Relaxed structures: MgZrCu4

In MgZrCu4, every Mg atom was replaced by Li, Cd or In. Each began in the structure of MgZrCu4, and the atoms and the lattice relaxed within its symmetry.

MgZrCu4 (F-43m), relaxed in WC (GPAW):
{"group": "F-43m", "cell": {"a": 6.989}, "sites": [["Cu", "16e", 0.1253, 0.1253, 0.6253], ["Mg", "4a", 0, 0, 0], ["Zr", "4c", 0.25, 0.25, 0.25]]}

MgZrCu4 (F-43m), relaxed in MS-PBEl (VASP):
{"group": "F-43m", "cell": {"a": 7.006}, "sites": [["Cu", "16e", 0.1254, 0.1254, 0.6254], ["Mg", "4a", 0, 0, 0], ["Zr", "4c", 0.25, 0.25, 0.25]]}

MgZrCu4 (F-43m), relaxed in r2SCAN+rVV10 (our DFT code):
{"group": "F-43m", "cell": {"a": 6.98}, "sites": [["Cu", "16e", 0.1254, 0.1254, 0.6254], ["Mg", "4a", 0, 0, 0], ["Zr", "4c", 0.25, 0.25, 0.25]]}

LiZrCu4 (F-43m), relaxed in WC (GPAW):
{"group": "F-43m", "cell": {"a": 6.905}, "sites": [["Cu", "16e", 0.1258, 0.1258, 0.6258], ["Li", "4a", 0, 0, 0], ["Zr", "4c", 0.25, 0.25, 0.25]]}

LiZrCu4 (F-43m), relaxed in MS-PBEl (VASP):
{"group": "F-43m", "cell": {"a": 6.916}, "sites": [["Cu", "16e", 0.126, 0.126, 0.626], ["Li", "4a", 0, 0, 0], ["Zr", "4c", 0.25, 0.25, 0.25]]}

LiZrCu4 (F-43m), relaxed in r2SCAN+rVV10 (our DFT code):
{"group": "F-43m", "cell": {"a": 6.89}, "sites": [["Cu", "16e", 0.126, 0.126, 0.626], ["Li", "4a", 0, 0, 0], ["Zr", "4c", 0.25, 0.25, 0.25]]}

LiZrCu4 (F-43m), relaxed in HSE06 (our DFT code):
{"group": "F-43m", "cell": {"a": 6.981}, "sites": [["Cu", "16e", 0.1258, 0.1258, 0.6258], ["Li", "4a", 0, 0, 0], ["Zr", "4c", 0.25, 0.25, 0.25]]}

CdZrCu4 (F-43m), relaxed in WC (GPAW):
{"group": "F-43m", "cell": {"a": 6.976}, "sites": [["Cd", "4a", 0, 0, 0], ["Cu", "16e", 0.1251, 0.1251, 0.6251], ["Zr", "4c", 0.25, 0.25, 0.25]]}

CdZrCu4 (F-43m), relaxed in MS-PBEl (VASP):
{"group": "F-43m", "cell": {"a": 6.996}, "sites": [["Cd", "4a", 0, 0, 0], ["Cu", "16e", 0.1251, 0.1251, 0.6251], ["Zr", "4c", 0.25, 0.25, 0.25]]}

CdZrCu4 (F-43m), relaxed in r2SCAN+rVV10 (our DFT code):
{"group": "F-43m", "cell": {"a": 6.971}, "sites": [["Cd", "4a", 0, 0, 0], ["Cu", "16e", 0.1252, 0.1252, 0.6252], ["Zr", "4c", 0.25, 0.25, 0.25]]}

InZrCu4 (F-43m), relaxed in WC (GPAW):
{"group": "F-43m", "cell": {"a": 7.02}, "sites": [["Cu", "16e", 0.1246, 0.1246, 0.6246], ["In", "4a", 0, 0, 0], ["Zr", "4c", 0.25, 0.25, 0.25]]}

InZrCu4 (F-43m), relaxed in MS-PBEl (VASP):
{"group": "F-43m", "cell": {"a": 7.036}, "sites": [["Cu", "16e", 0.1246, 0.1246, 0.6246], ["In", "4a", 0, 0, 0], ["Zr", "4c", 0.25, 0.25, 0.25]]}

InZrCu4 (F-43m), relaxed in r2SCAN+rVV10 (our DFT code):
{"group": "F-43m", "cell": {"a": 7.014}, "sites": [["Cu", "16e", 0.1247, 0.1247, 0.6247], ["In", "4a", 0, 0, 0], ["Zr", "4c", 0.25, 0.25, 0.25]]}
